Trigonal KLiTa2O6 from first principles

The starting structure is that of LiNbO3 (R3c), with Nb replaced by Ta and half of the Li replaced by K in one ordered arrangement.

Method
The geometry is from PBEsol (VASP, 520 eV cutoff) under symmetry constraints. Single-point runs followed with the hybrid HSE06@PBE (GPAW) and LAK (VASP). Values from the machine-learned potential MACE-MPA-0 follow a separate relaxation.

Computing times, on virtual CPUs of a shared server
Method | k-points | One run
PBEsol (VASP) | 6×6×6 | not given
LAK (VASP) | 6×6×6 | not given
HSE06@PBE (GPAW) | 3×3×3 | 2.5 min on 2 CPUs
MACE-MPA-0 | n/a | under 1 s on 1 CPU
One run is the wall time to compute the 10-atom cell from scratch, at fixed geometry with those k-points, plus any analysis of its bands, orbitals and charges, which differs between methods.

In PBEsol, the conduction edge lies off the points of symmetry and was only roughly located, which at times puts the electron mass 10% or more off. A review of the runs doubts the harmonic-mean electron mass from PBE (SIESTA), as the result may have an error that comes from the set-up or the analysis.

Structure
The crystal is trigonal (R3). Its primitive cell in POSCAR format:
KLiTa2O6
1.0
2.7712 1.6 4.6302
-2.7712 1.6 4.6302
0 -3.2 4.6302
Li O K Ta
1 6 1 2
Direct
0.7038 0.7038 0.7038
0.2775 0.739 0.7846
0.739 0.7846 0.2775
0.7846 0.2775 0.739
0.3136 0.2103 0.7643
0.7643 0.3136 0.2103
0.2103 0.7643 0.3136
0.2556 0.2556 0.2556
0.0058 0.0058 0.0058
0.5019 0.5019 0.5019

Properties
Band gap (eV): PBEsol gives 2.82, HSE06@PBE gives 4.67, LAK gives 3.57
Formation energy (eV/atom): PBEsol gives −2.722, MACE-MPA-0 gives −2.795
Volume per atom (Å³): PBEsol gives 12.32, MACE-MPA-0 gives 12.85
Harmonic-mean electron mass (m_e): PBEsol gives 1.116

In PBEsol the gap is direct; the valence edge is mainly O p; the conduction edge is mainly Ta d. Local-orbital PBE in the program SIESTA disagrees on the harmonic-mean electron mass, giving 0.703 m_e.

Stability
At 0 K, MACE-MPA-0 finds it unstable against strain.